PdCrSb2 (P-3m1)

The starting structure is that of CrSb (P6_3/mmc), with 1/2 of the Cr replaced by Pd in one ordered arrangement.

How was it computed?
Quantum ESPRESSO relaxed the cell in PBEsol, with GBRV 1.5 ultrasoft PBEsol pseudopotentials, cutoffs of 40 Ry for the orbitals and 320 Ry for the density, and Gaussian smearing of 0.1 eV. A copy was also relaxed with the machine-learned potential SevenNet-0.

Computing times, on virtual CPUs of a shared server
Method | k-points | One run
PBEsol (Quantum ESPRESSO) | 11×11×7 | 65 s on 8 CPUs
SevenNet-0 | n/a | under 1 s on 1 CPU
One run is the wall time to compute the 4-atom cell from scratch, at fixed geometry with those k-points, plus any analysis of its bands, orbitals and charges, which differs between methods.

The density of states is a broadened average over interpolated bands, and can be 20% or more from the value at the Fermi level itself. The Fermi velocity is from interpolated bands, which at times puts it 10 to 20% too low. Bulk PdCrSb2 was computed with parallel spins. At its relaxed geometry under PBEsol, one antiparallel start ends about 65 meV per magnetic atom higher, and no other order was tried.

Where are the atoms?
The crystal is trigonal (P-3m1). Its primitive cell in extended XYZ format, in Å:
4
Lattice="4.0876 0 0 -2.0438 3.54 0 0 0 5.518" pbc="T T T"
Cr 0 0 2.759
Pd 0 0 0
Sb 0 2.36 1.404
Sb 2.044 1.18 4.114

What does the calculation predict?
Property | Method and value
Formation energy (eV/atom) | PBEsol gives −0.122, SevenNet-0 gives −0.225
Spin moment per atom (μB) | PBEsol gives 0.77
Volume per atom (Å³) | PBEsol gives 19.96, SevenNet-0 gives 20.98
Bulk modulus (GPa) | SevenNet-0 gives 99
Density of states at E_F (states/eV per atom) | PBEsol gives 0.66
Highest phonon at Γ (cm⁻¹) | PBEsol gives 243, SevenNet-0 gives 169
Mean Fermi velocity (10⁵ m/s) | PBEsol gives 5.2

It has no band gap in PBEsol.

What is known of its stability?
At 0 K, PBEsol finds no imaginary vibration at the zone centre.